Relaxed structures: Bi3SbTe6

In a sheet of Bi3SbTe6, every Te atom was replaced by S or Se. Each began in the structure of Bi3SbTe6, and the atoms and the in-plane lattice relaxed within its symmetry.

A sheet of Bi3SbS6, relaxed in PBEsol (VASP):
10
Lattice="6.8723 0 0 0 3.9541 0 0 0 19.6679" pbc="T T F"
S 1.035 1.977 6.546
S 4.686 0 6.572
Bi 2.277 0 7.999
Sb 5.754 1.977 7.955
S 0.025 0 9.784
S 3.404 1.977 9.796
Bi 1.15 1.977 11.63
Bi 4.575 0 11.681
S 2.307 0 13.113
S 5.712 1.977 13.121

A sheet of Bi3SbSe6, relaxed in PBEsol (VASP):
10
Lattice="7.08 0 0 0 4.0815 0 0 0 20.0061" pbc="T T F"
Se 4.802 0 6.546
Se 1.095 2.041 6.519
Bi 2.353 0 8.086
Sb 5.92 2.041 8.062
Se 7.073 0 9.949
Se 3.545 2.041 9.966
Bi 4.713 0 11.926
Bi 1.18 2.041 11.868
Se 2.356 0 13.473
Se 5.903 2.041 13.485
